Crystal record: Rb5Co2FeO6 (I-42d)

The starting structure is that of Rb5Fe3O6 (I-42d), with the Fe on one of its sites replaced by Co.

Method
VASP relaxed the atoms and the lattice in PBE+U, with PBE PAW potentials (O, Fe_pv, Co, Rb_sv), a 520 eV cutoff, Gaussian smearing of 0.05 eV, U = 5.3 eV on Fe d, U = 3.32 eV on Co d and 4×4×4 k-points along the computed cell's own vectors. r2SCAN was run once at that geometry, with no U, from the same starting spins. The spins are collinear and spin–orbit coupling is left out, so no moment has an orbital part. An atom's moment is the part within a sphere round it, so the atoms' moments needn't add up to the cell's. In a test, such moments on V to Ni lay typically 0.2 to 0.4 μB from measured ordered moments. In a test, a search of spin orders like the one below ended with antiparallel spins for three in four known antiferromagnets, and with parallel ones for seven in eight ferromagnets.

Computing times, on virtual CPUs of a shared Intel Xeon server
Method | k-points | Work | Runs | Total CPU time
PBE+U (VASP) | 4×4×4 | 1 cell of 28 atoms, relaxed | 14 | 22 h
r2SCAN (VASP) | 4×4×4 | 1 cell of 28 atoms, fixed geometry | 1 | 2.5 h
A total includes any relaxation, mostly from another method's geometry, and further runs for band edges, spin states, other properties or references, whose cells and meshes can differ.

The PBE+U formation energy is against the pure elements, each relaxed by the same method but with no U on Fe or Co. It includes the fitted corrections of Wang et al. (2021) that the Materials Project uses: −0.687 eV for each O, −2.256 eV for each Fe and −1.638 eV for each Co. In a test on known compounds, such values lay typically 0.05 eV per atom from measured enthalpies, and over 0.18 in one case of ten. It doesn't show whether the crystal is stable against other compounds.

Results
Property | Method and value
Net spin moment of the 28-atom cell | PBE+U gives 2.00 μB, r2SCAN gives 2.00 μB
Formation energy | PBE+U gives −1.497 eV/atom
Volume | PBE+U gives 20.35 Å³ per atom

In PBE+U the state given has antiparallel spins that don't cancel, and a gap at the computed k-points. Its spins started with sizes of 5 μB on Fe and 0.6 μB on Co. The crystal was first relaxed from a start with parallel spins, and two other patterns of signs were then tried at that geometry. The lower lay 125 meV per atom of Co or Fe below the first state, so it was relaxed in its turn and is the one given. The first had parallel spins, with a net moment of 22.00 μB for this cell. An order that wasn't tried may lie lower. The relaxation kept the symmetry of the atoms and their starting spins. Any distortions of under 0.02 Å were then averaged out.

Structure
The crystal is tetragonal (I-42d). Its 28-atom cell in JSON:
{"lattice_angstrom": [[-4.3635, 4.3635, 7.4814], [4.3635, -4.3635, 7.4814], [4.3635, 4.3635, -7.4814]], "species": ["O", "O", "O", "O", "O", "O", "O", "O", "O", "O", "O", "O", "Fe", "Fe", "Co", "Co", "Co", "Co", "Rb", "Rb", "Rb", "Rb", "Rb", "Rb", "Rb", "Rb", "Rb", "Rb"], "fractional": [[0.086, 0.5232, 0.2614], [0.664, 0.4255, 0.9372], [0.2618, 0.8245, 0.7386], [0.4882, 0.7268, 0.0628], [0.1755, 0.914, 0.4372], [0.5745, 0.5118, 0.2386], [0.4768, 0.7382, 0.5628], [0.2732, 0.336, 0.7614], [0.875, 0.1534, 0.7784], [0.375, 0.0966, 0.2216], [0.9034, 0.125, 0.2784], [0.8466, 0.625, 0.7216], [0.5, 0.5, 0.0], [0.25, 0.75, 0.5], [0.875, 0.3587, 0.9837], [0.375, 0.8913, 0.0163], [0.1087, 0.125, 0.4837], [0.6413, 0.625, 0.5163], [0.0, 0.0, 0.0], [0.75, 0.25, 0.5], [0.246, 0.246, 0.0], [0.504, 0.004, 0.5], [0.754, 0.754, 0.0], [0.996, 0.496, 0.5], [0.875, 0.8341, 0.4591], [0.375, 0.4159, 0.5409], [0.5841, 0.125, 0.9591], [0.1659, 0.625, 0.0409]]}

Spin moments in μB, in the same order of atoms:
PBE+U: −0.05 −0.05 −0.05 −0.05 −0.05 −0.05 −0.05 −0.05 0.18 0.18 0.18 0.18 −4.09 −4.09 2.49 2.49 2.49 2.49 0.00 0.00 0.00 0.00 0.00 0.00 0.00 0.00 0.00 0.00
r2SCAN: −0.07 −0.07 −0.07 −0.07 −0.07 −0.07 −0.07 −0.07 0.23 0.23 0.23 0.23 −3.82 −3.82 2.39 2.39 2.39 2.39 −0.01 −0.01 0.00 0.00 0.00 0.00 0.00 0.00 0.00 0.00